Relaxed structures: NaCaCdInBr6

In NaCaCdInBr6, every Cd atom was replaced by Mg or Sr. Each began in the structure of NaCaCdInBr6, and the atoms and the lattice relaxed within its symmetry.

NaCaCdInBr6 (R3), relaxed in r2SCAN+SOC (our DFT code):
{"group": "R3", "cell": {"a": 7.584, "c": 19.307}, "sites": [["Br", "9b", 0.0178, 0.5976, 0.5581], ["Br", "9b", 0.0416, 0.3346, 0.3921], ["Ca", "3a", 0, 0, 0.3051], ["Cd", "3a", 0, 0, 0.7978], ["In", "3a", 0, 0, 0.5216], ["Na", "3a", 0, 0, 0.0014]]}

NaCaCdInBr6 (R3), relaxed in HSE03+SOC (our DFT code):
{"group": "R3", "cell": {"a": 7.621, "c": 19.475}, "sites": [["Br", "9b", 0.001, 0.3765, 0.9409], ["Br", "9b", 0.0876, 0.735, 0.7746], ["Ca", "3a", 0, 0, 0.6954], ["Cd", "3a", 0, 0, 0.2024], ["In", "3a", 0, 0, 0.4802], ["Na", "3a", 0, 0, 0.9986]]}

NaCaCdInBr6 (R3), relaxed in LDA (SIESTA):
{"group": "R3", "cell": {"a": 7.459, "c": 17.981}, "sites": [["Br", "9b", 0.0083, 0.3757, 0.0592], ["Br", "9b", 0.0251, 0.606, 0.5579], ["Ca", "3a", 0, 0, 0.2995], ["Cd", "3a", 0, 0, 0.7911], ["In", "3a", 0, 0, 0.527], ["Na", "3a", 0, 0, 0.0078]]}

NaCaMgInBr6 (R3), relaxed in PBEsol (our DFT code):
{"group": "R3", "cell": {"a": 7.449, "c": 18.76}, "sites": [["Br", "9b", 0.0211, 0.5965, 0.556], ["Br", "9b", 0.0556, 0.3426, 0.3923], ["Ca", "3a", 0, 0, 0.3049], ["In", "3a", 0, 0, 0.5199], ["Mg", "3a", 0, 0, 0.8006], ["Na", "3a", 0, 0, 0.0064]]}

NaCaMgInBr6 (R3), relaxed in r2SCAN+SOC (our DFT code):
{"group": "R3", "cell": {"a": 7.521, "c": 18.903}, "sites": [["Br", "9b", 0.0207, 0.5928, 0.5553], ["Br", "9b", 0.0562, 0.3448, 0.3915], ["Ca", "3a", 0, 0, 0.3054], ["In", "3a", 0, 0, 0.5262], ["Mg", "3a", 0, 0, 0.7997], ["Na", "3a", 0, 0, 0.0051]]}

NaCaMgInBr6 (R3), relaxed in HSE03+SOC (our DFT code):
{"group": "R3", "cell": {"a": 7.552, "c": 19.057}, "sites": [["Br", "9b", 0.0114, 0.3913, 0.9413], ["Br", "9b", 0.0957, 0.7405, 0.7777], ["Ca", "3a", 0, 0, 0.695], ["In", "3a", 0, 0, 0.4762], ["Mg", "3a", 0, 0, 0.2001], ["Na", "3a", 0, 0, 0.9952]]}

NaCaMgInBr6 (R3), relaxed in HSE06 (VASP):
{"group": "R3", "cell": {"a": 7.546, "c": 19.038}, "sites": [["Br", "9b", 0.0221, 0.5924, 0.5554], ["Br", "9b", 0.0585, 0.3454, 0.3919], ["Ca", "3a", 0, 0, 0.3051], ["In", "3a", 0, 0, 0.5247], ["Mg", "3a", 0, 0, 0.7999], ["Na", "3a", 0, 0, 0.0049]]}

NaSrCaInBr6 (R3), relaxed in PBEsol (our DFT code):
{"group": "R3", "cell": {"a": 7.637, "c": 20.125}, "sites": [["Br", "9b", 0.0353, 0.3634, 0.2738], ["Br", "9b", 0.0677, 0.7218, 0.7699], ["Ca", "3a", 0, 0, 0.6955], ["In", "3a", 0, 0, 0.4903], ["Na", "3a", 0, 0, 0.0029], ["Sr", "3a", 0, 0, 0.2035]]}

NaSrCaInBr6 (R3), relaxed in r2SCAN+SOC (our DFT code):
{"group": "R3", "cell": {"a": 7.711, "c": 20.392}, "sites": [["Br", "9b", 0.0046, 0.3055, 0.3921], ["Br", "9b", 0.0114, 0.6077, 0.5633], ["Ca", "3a", 0, 0, 0.3054], ["In", "3a", 0, 0, 0.5123], ["Na", "3a", 0, 0, 0.9962], ["Sr", "3a", 0, 0, 0.7963]]}

NaSrCaInBr6 (R3), relaxed in HSE03+SOC (our DFT code):
{"group": "R3", "cell": {"a": 7.75, "c": 20.569}, "sites": [["Br", "9b", 0.0095, 0.3074, 0.3916], ["Br", "9b", 0.0126, 0.6088, 0.5639], ["Ca", "3a", 0, 0, 0.305], ["In", "3a", 0, 0, 0.5109], ["Na", "3a", 0, 0, 0.997], ["Sr", "3a", 0, 0, 0.7972]]}

NaSrCaInBr6 (R3), relaxed in HSE06 (VASP):
{"group": "R3", "cell": {"a": 7.747, "c": 20.614}, "sites": [["Br", "9b", 0.0093, 0.3074, 0.3916], ["Br", "9b", 0.0128, 0.6089, 0.564], ["Ca", "3a", 0, 0, 0.3051], ["In", "3a", 0, 0, 0.5109], ["Na", "3a", 0, 0, 0.9968], ["Sr", "3a", 0, 0, 0.7972]]}

NaSrCaInBr6 (R3), relaxed in LDA (SIESTA) (doubtful: it relaxed to a cell whose proportions differ from the given one's by over 8%):
{"group": "R3", "cell": {"a": 7.597, "c": 18.333}, "sites": [["Br", "9b", 0.0196, 0.6065, 0.5581], ["Br", "9b", 0.0562, 0.3685, 0.0662], ["Ca", "3a", 0, 0, 0.2994], ["In", "3a", 0, 0, 0.5266], ["Na", "3a", 0, 0, 0.9986], ["Sr", "3a", 0, 0, 0.7792]]}

NaSrCaInBr6 (R3), held on the lattice of NaCaCdInBr6, relaxed in r2SCAN (our DFT code):
{"group": "R3", "cell": {"a": 7.585, "c": 19.306}, "sites": [["Br", "9b", 0.0112, 0.6053, 0.5606], ["Br", "9b", 0.0376, 0.3582, 0.0617], ["Ca", "3a", 0, 0, 0.3052], ["In", "3a", 0, 0, 0.5203], ["Na", "3a", 0, 0, 0.9948], ["Sr", "3a", 0, 0, 0.7895]]}

NaSrCaInBr6 (R3), held on the lattice of NaCaCdInBr6, relaxed in PBEsol (our DFT code):
{"group": "R3", "cell": {"a": 7.511, "c": 19.096}, "sites": [["Br", "9b", 0.0139, 0.3064, 0.6038], ["Br", "9b", 0.0716, 0.7262, 0.7731], ["Ca", "3a", 0, 0, 0.6954], ["In", "3a", 0, 0, 0.4815], ["Na", "3a", 0, 0, 0.0047], ["Sr", "3a", 0, 0, 0.211]]}

NaSrCaInBr6 (R3), held on the lattice of NaCaCdInBr6, relaxed in r2SCAN+SOC (our DFT code):
{"group": "R3", "cell": {"a": 7.584, "c": 19.306}, "sites": [["Br", "9b", 0.0128, 0.3086, 0.605], ["Br", "9b", 0.0723, 0.7279, 0.7728], ["Ca", "3a", 0, 0, 0.6948], ["In", "3a", 0, 0, 0.4797], ["Na", "3a", 0, 0, 0.0052], ["Sr", "3a", 0, 0, 0.2105]]}

NaSrCaInBr6 (R3), held on the lattice of NaCaCdInBr6, relaxed in HSE03+SOC (our DFT code):
{"group": "R3", "cell": {"a": 7.623, "c": 19.465}, "sites": [["Br", "9b", 0.0059, 0.3061, 0.6064], ["Br", "9b", 0.0709, 0.7251, 0.7716], ["Ca", "3a", 0, 0, 0.6953], ["In", "3a", 0, 0, 0.4824], ["Na", "3a", 0, 0, 0.0035], ["Sr", "3a", 0, 0, 0.2083]]}

NaSrCaInBr6 (R3), held on the lattice of NaCaCdInBr6, relaxed in HSE06 (VASP):
{"group": "R3", "cell": {"a": 7.62, "c": 19.461}, "sites": [["Br", "9b", 0.0126, 0.6081, 0.5616], ["Br", "9b", 0.0336, 0.3604, 0.0604], ["Ca", "3a", 0, 0, 0.3047], ["In", "3a", 0, 0, 0.5179], ["Na", "3a", 0, 0, 0.9964], ["Sr", "3a", 0, 0, 0.7914]]}
